Relaxed structures: TiO2

Biaxial strain was applied to TiO2 in the (001) plane. Positive strain is tensile. The atoms and the rest of the lattice relaxed, so that the only stress is the imposed one.

TiO2 (P42/mnm), -1.2% biaxial strain in the (001) plane, relaxed in PBEsol (VASP):
{"group": "P4_2/mnm", "cell": {"a": 4.539, "c": 2.967}, "sites": [["O", "4g", 0.196, 0.804, 0], ["Ti", "2b", 0, 0, 0.5]]}

TiO2 (P42/mnm), +2.4% biaxial strain in the (001) plane, other dimensions held, relaxed in PBEsol (VASP):
{"group": "P4_2/mnm", "cell": {"a": 4.705, "c": 2.943}, "sites": [["O", "4g", 0.1935, 0.8065, 0], ["Ti", "2b", 0, 0, 0.5]]}
